Relaxed structures: Ta3Al2C

In Ta3Al2C, one Al atom in 8 was replaced by Be, Na or Rh. All runs used one cell of 24 atoms, in which the atoms and the lattice relaxed.

Ta3Al2C (P4132), relaxed in mBEEF (VASP):
{"group": "P4_132", "cell": {"a": 7.005}, "sites": [["Al", "8c", 0.0697, 0.0697, 0.0697], ["C", "4a", 0.125, 0.625, 0.875], ["Ta", "12d", 0.0449, 0.875, 0.7051]]}

Be substituting for Al in Ta3Al2C (P4132), 1 in 8, relaxed in r2SCAN (our DFT code):
{"group": "R3", "cell": {"a": 9.95, "c": 12.181}, "sites": [["Al", "3a", 0, 0, 0.6798], ["Al", "9b", 0.0573, 0.5963, 0.7721], ["Al", "9b", 0.118, 0.7392, 0.3095], ["Be", "3a", 0, 0, 0.0729], ["C", "3a", 0, 0, 0.3745], ["C", "9b", 0.0001, 0.2496, 0.876], ["Ta", "9b", 0.0007, 0.4206, 0.3752], ["Ta", "9b", 0.0561, 0.1932, 0.4883], ["Ta", "9b", 0.1639, 0.6669, 0.5423], ["Ta", "9b", 0.1931, 0.0564, 0.261]]}

Be substituting for Al in Ta3Al2C (P4132), 1 in 8, relaxed in PBEsol (our DFT code):
{"group": "R3", "cell": {"a": 9.909, "c": 12.129}, "sites": [["Al", "3a", 0, 0, 0.6807], ["Al", "9b", 0.0571, 0.5952, 0.7717], ["Al", "9b", 0.1186, 0.7404, 0.3098], ["Be", "3a", 0, 0, 0.0715], ["C", "3a", 0, 0, 0.3746], ["C", "9b", 0.0001, 0.2497, 0.8759], ["Ta", "9b", 0.0005, 0.4204, 0.3752], ["Ta", "9b", 0.0562, 0.1933, 0.4883], ["Ta", "9b", 0.1641, 0.6669, 0.5425], ["Ta", "9b", 0.1931, 0.0564, 0.2611]]}

Be substituting for Al in Ta3Al2C (P4132), 1 in 8, relaxed in mBEEF (VASP):
{"group": "R3", "cell": {"a": 9.874, "c": 12.087}, "sites": [["Al", "3a", 0, 0, 0.6806], ["Al", "9b", 0.0576, 0.5955, 0.7717], ["Al", "9b", 0.1184, 0.7401, 0.3097], ["Be", "3a", 0, 0, 0.0714], ["C", "3a", 0, 0, 0.3746], ["C", "9b", 0.0001, 0.2497, 0.8759], ["Ta", "9b", 0.0005, 0.4201, 0.3752], ["Ta", "9b", 0.0561, 0.1934, 0.488], ["Ta", "9b", 0.1644, 0.6668, 0.5425], ["Ta", "9b", 0.1932, 0.0564, 0.2613]]}

Na substituting for Al in Ta3Al2C (P4132), 1 in 8, relaxed in r2SCAN (our DFT code):
{"group": "R3", "cell": {"a": 10.021, "c": 12.313}, "sites": [["Al", "3a", 0, 0, 0.6786], ["Al", "9b", 0.048, 0.5944, 0.7748], ["Al", "9b", 0.1186, 0.7389, 0.3101], ["C", "3a", 0, 0, 0.3738], ["C", "9b", 0.0002, 0.2486, 0.8788], ["Na", "3a", 0, 0, 0.0642], ["Ta", "9b", 0.0082, 0.4227, 0.3759], ["Ta", "9b", 0.0567, 0.1937, 0.4868], ["Ta", "9b", 0.1646, 0.6692, 0.5368], ["Ta", "9b", 0.1939, 0.4702, 0.9313]]}

Na substituting for Al in Ta3Al2C (P4132), 1 in 8, relaxed in PBEsol (our DFT code):
{"group": "R3", "cell": {"a": 9.977, "c": 12.262}, "sites": [["Al", "3a", 0, 0, 0.6794], ["Al", "9b", 0.048, 0.5932, 0.7743], ["Al", "9b", 0.1189, 0.7399, 0.3103], ["C", "3a", 0, 0, 0.3741], ["C", "9b", 0.0001, 0.2488, 0.8785], ["Na", "3a", 0, 0, 0.0639], ["Ta", "9b", 0.0078, 0.4225, 0.3759], ["Ta", "9b", 0.0567, 0.1938, 0.487], ["Ta", "9b", 0.1644, 0.6689, 0.5369], ["Ta", "9b", 0.194, 0.4705, 0.9313]]}

Rh substituting for Al in Ta3Al2C (P4132), 1 in 8, relaxed in r2SCAN (our DFT code):
{"group": "R3", "cell": {"a": 9.956, "c": 12.273}, "sites": [["Al", "3a", 0, 0, 0.6797], ["Al", "9b", 0.0568, 0.5955, 0.7716], ["Al", "9b", 0.1174, 0.7392, 0.309], ["C", "3a", 0, 0, 0.3744], ["C", "9b", 0.0013, 0.251, 0.8767], ["Rh", "3a", 0, 0, 0.0725], ["Ta", "9b", 0.0011, 0.4201, 0.3756], ["Ta", "9b", 0.0556, 0.1942, 0.488], ["Ta", "9b", 0.166, 0.6674, 0.5403], ["Ta", "9b", 0.1935, 0.0558, 0.2631]]}

Rh substituting for Al in Ta3Al2C (P4132), 1 in 8, relaxed in PBEsol (our DFT code):
{"group": "R3", "cell": {"a": 9.913, "c": 12.219}, "sites": [["Al", "3a", 0, 0, 0.6806], ["Al", "9b", 0.0559, 0.5943, 0.7714], ["Al", "9b", 0.1181, 0.7404, 0.3092], ["C", "3a", 0, 0, 0.3745], ["C", "9b", 0.0011, 0.2508, 0.8765], ["Rh", "3a", 0, 0, 0.0719], ["Ta", "9b", 0.0002, 0.4199, 0.3757], ["Ta", "9b", 0.0556, 0.1942, 0.488], ["Ta", "9b", 0.1658, 0.6672, 0.5407], ["Ta", "9b", 0.1934, 0.0558, 0.2628]]}

Rh substituting for Al in Ta3Al2C (P4132), 1 in 8, relaxed in mBEEF (VASP):
{"group": "R3", "cell": {"a": 9.878, "c": 12.186}, "sites": [["Al", "3a", 0, 0, 0.6803], ["Al", "9b", 0.0568, 0.5948, 0.7713], ["Al", "9b", 0.1177, 0.7399, 0.309], ["C", "3a", 0, 0, 0.3747], ["C", "9b", 0.0011, 0.2509, 0.8763], ["Rh", "3a", 0, 0, 0.0725], ["Ta", "9b", 0.0003, 0.4194, 0.3756], ["Ta", "9b", 0.0552, 0.1945, 0.4878], ["Ta", "9b", 0.1662, 0.6668, 0.5408], ["Ta", "9b", 0.1934, 0.0557, 0.2634]]}
